Relaxed structures: Zn2SnSiO6

In Zn2SnSiO6, one Sn atom in 4 was replaced by Pb or Bi. All runs used one cell of 40 atoms, in which the atoms and the lattice relaxed.

Zn2SnSiO6 (C2), relaxed in r2SCAN (VASP):
{"group": "C2", "cell": {"a": 10.113, "b": 9.725, "c": 5.563, "beta": 113.91}, "sites": [["O", "4c", 0.1071, 0.764, 0.8609], ["O", "4c", 0.108, 0.0809, 0.8701], ["O", "4c", 0.1169, 0.5247, 0.255], ["O", "4c", 0.1246, 0.2559, 0.3626], ["O", "4c", 0.1364, 0.9192, 0.3957], ["O", "4c", 0.1368, 0.4324, 0.7227], ["Si", "4c", 0.1882, 0.4064, 0.4849], ["Sn", "4c", 0.1777, 0.5812, 0.9761], ["Zn", "2a", 0, 0.2173, 0], ["Zn", "2a", 0, 0.9048, 0], ["Zn", "2b", 0, 0.1359, 0.5], ["Zn", "2b", 0, 0.8125, 0.5]]}

Zn2SnSiO6 (C2), relaxed in PBEsol (VASP):
{"group": "C2", "cell": {"a": 10.028, "b": 9.783, "c": 5.584, "beta": 114.59}, "sites": [["O", "4c", 0.1067, 0.7648, 0.8606], ["O", "4c", 0.11, 0.0792, 0.8706], ["O", "4c", 0.1109, 0.5267, 0.2528], ["O", "4c", 0.1241, 0.2554, 0.3613], ["O", "4c", 0.1354, 0.4294, 0.7229], ["O", "4c", 0.136, 0.9232, 0.397], ["Si", "4c", 0.1856, 0.4069, 0.4827], ["Sn", "4c", 0.1714, 0.5801, 0.9704], ["Zn", "2a", 0, 0.2128, 0], ["Zn", "2a", 0, 0.9047, 0], ["Zn", "2b", 0, 0.135, 0.5], ["Zn", "2b", 0, 0.8157, 0.5]]}

Pb substituting for Sn in Zn2SnSiO6 (C2), 1 in 4, relaxed in r2SCAN (VASP):
40
Lattice="-2.9053 -4.8822 -4.9935 -2.8496 4.9061 -5.0494 10.1324 0.0599 -0.2105" pbc="T T T"
O -0.038 0.281 -8.802
O -2.712 -0.58 -8.705
O 4.86 -0.632 -8.233
Si 0.198 -0.9 -7.678
Zn 3.401 1.332 -7.713
Zn 3.332 -1.775 -7.645
Si -3.741 -0.839 -7.48
O 1.703 -0.759 -7.081
O 1.779 2.504 -6.991
O -3.388 -2.324 -6.899
O -0.88 -0.758 -6.46
O -3.486 0.29 -6.303
O 3.58 -2.303 -5.831
O 3.669 0.825 -5.821
O -1.509 2.753 -5.767
O -1.553 -4.031 -5.74
Zn 7.157 -2.686 -5.271
Zn 7.155 4.068 -5.265
Sn 3.969 -4.092 -5.238
Pb -1.04 0.865 -5.206
Zn 2.287 2.119 -5.173
Zn 2.203 -0.924 -5.098
Sn 0.263 -4.053 -4.964
Sn 5.483 0.832 -4.995
O 5.844 -4.065 -4.56
O 5.879 2.649 -4.475
O 0.815 -2.305 -4.38
O 0.907 0.807 -4.427
O 7.727 0.344 -3.917
O 5.247 -0.653 -3.763
O 7.687 -2.311 -3.45
O 2.742 2.529 -3.336
O 2.719 -0.807 -3.109
Si 8.021 -0.853 -2.799
Zn 1.048 -1.716 -2.571
Zn 1.143 1.475 -2.593
Si 4.231 -0.933 -2.526
O -0.592 -0.759 -2.035
O 7.024 -0.67 -1.526
O 4.439 0.213 -1.345

Pb substituting for Sn in Zn2SnSiO6 (C2), 1 in 4, relaxed in PBEsol (VASP):
40
Lattice="-2.8574 -4.9046 -4.9558 -2.7837 4.9364 -5.0299 10.0776 0.0791 -0.2926" pbc="T T T"
O -0.005 0.323 -8.797
O -2.618 -0.584 -8.678
O 4.884 -0.584 -8.263
Zn 3.373 -1.737 -7.652
Si 0.246 -0.876 -7.678
Zn 3.459 1.345 -7.738
Si -3.648 -0.824 -7.439
O 1.757 -0.715 -7.079
O 1.844 2.529 -6.999
O -3.312 -2.325 -6.865
O -0.836 -0.761 -6.451
O -3.385 0.328 -6.27
O 3.606 -2.294 -5.847
O 3.712 0.824 -5.847
O -1.483 -4.047 -5.733
O -1.453 2.788 -5.741
Sn 3.927 -4.115 -5.287
Zn 7.138 -2.739 -5.332
Zn 7.135 4.088 -5.321
Pb -1.024 0.874 -5.212
Zn 2.317 2.095 -5.191
Zn 2.234 -0.926 -5.099
Sn 5.531 0.843 -5.01
Sn 0.328 -4.062 -4.93
O 5.818 -4.092 -4.604
O 5.877 2.683 -4.51
O 0.853 -2.292 -4.365
O 0.932 0.811 -4.428
O 7.683 0.371 -3.987
O 5.262 -0.661 -3.799
O 7.662 -2.322 -3.521
O 2.759 2.559 -3.37
O 2.729 -0.766 -3.113
Si 7.976 -0.85 -2.874
Zn 1.068 -1.678 -2.562
Zn 1.172 1.515 -2.608
Si 4.254 -0.92 -2.542
O -0.576 -0.744 -2.023
O 6.982 -0.695 -1.585
O 4.48 0.247 -1.36

Bi substituting for Sn in Zn2SnSiO6 (C2), 1 in 4, spin-polarized, relaxed in r2SCAN (VASP):
40
Lattice="-2.9462 -4.8672 -4.8174 -2.6734 4.9973 -5.1017 10.2428 0.2949 -0.4098" pbc="T T T"
O 0.154 0.543 -8.799
O -2.635 -0.36 -8.616
O 5.047 -0.305 -8.291
Zn 3.752 1.63 -7.86
Si 0.359 -0.645 -7.677
Zn 3.551 -1.417 -7.565
Si -3.638 -0.702 -7.388
O 2.056 2.714 -7.164
O 1.84 -0.546 -7.03
O -3.273 -2.22 -6.892
O -0.749 -0.469 -6.497
O -3.392 0.359 -6.16
O 3.948 1.085 -5.978
O -1.448 -3.888 -5.75
O 3.626 -2.16 -5.806
O -1.379 2.879 -5.757
Zn 7.198 -2.596 -5.479
Zn 7.263 4.235 -5.463
Zn 2.468 2.213 -5.351
Sn 3.952 -3.969 -5.226
Zn 2.19 -0.872 -5.06
Bi -0.982 0.977 -5.017
Sn 5.684 1.051 -5.014
Sn 0.283 -3.942 -4.821
O 5.884 -3.892 -4.653
O 1.108 0.969 -4.5
O 6.099 2.886 -4.55
O 0.808 -2.163 -4.291
O 7.709 0.548 -3.966
O 5.271 -0.444 -3.836
O 7.775 -2.133 -3.652
O 2.943 2.774 -3.532
O 2.772 -0.7 -3.098
Si 8.072 -0.705 -2.931
Zn 1.438 1.756 -2.706
Si 4.312 -0.802 -2.584
Zn 1.106 -1.538 -2.478
O -0.65 -0.787 -1.991
O 7.106 -0.618 -1.622
O 4.535 0.314 -1.367

Bi substituting for Sn in Zn2SnSiO6 (C2), 1 in 4, spin-polarized, relaxed in PBEsol (VASP):
40
Lattice="-2.9148 -4.87 -4.7911 -2.6317 5.0156 -5.0974 10.1998 0.3068 -0.4598" pbc="T T T"
O 0.163 0.572 -8.8
O -2.568 -0.362 -8.607
O 5.058 -0.274 -8.311
Zn 3.782 1.662 -7.896
Si 0.385 -0.638 -7.687
Zn 3.576 -1.38 -7.556
Si -3.571 -0.695 -7.366
O 2.089 2.742 -7.182
O 1.867 -0.511 -7.024
O -3.217 -2.225 -6.874
O -0.734 -0.502 -6.501
O -3.318 0.386 -6.136
O 3.961 1.091 -6.024
O 3.63 -2.132 -5.799
O -1.396 -3.895 -5.742
O -1.351 2.898 -5.732
Zn 7.186 -2.624 -5.525
Zn 7.237 4.243 -5.497
Zn 2.471 2.2 -5.38
Sn 3.914 -3.967 -5.255
Zn 2.183 -0.863 -5.054
Bi -0.978 0.971 -5.037
Sn 5.689 1.075 -5.039
Sn 0.329 -3.934 -4.787
O 5.863 -3.892 -4.68
O 6.076 2.919 -4.564
O 1.119 0.973 -4.513
O 0.821 -2.14 -4.257
O 7.695 0.587 -3.997
O 5.281 -0.436 -3.87
O 7.758 -2.128 -3.704
O 2.959 2.771 -3.574
O 2.771 -0.653 -3.096
Si 8.044 -0.691 -2.974
Zn 1.464 1.759 -2.719
Si 4.327 -0.775 -2.599
Zn 1.129 -1.511 -2.446
O -0.632 -0.771 -1.967
O 7.07 -0.633 -1.658
O 4.566 0.363 -1.385
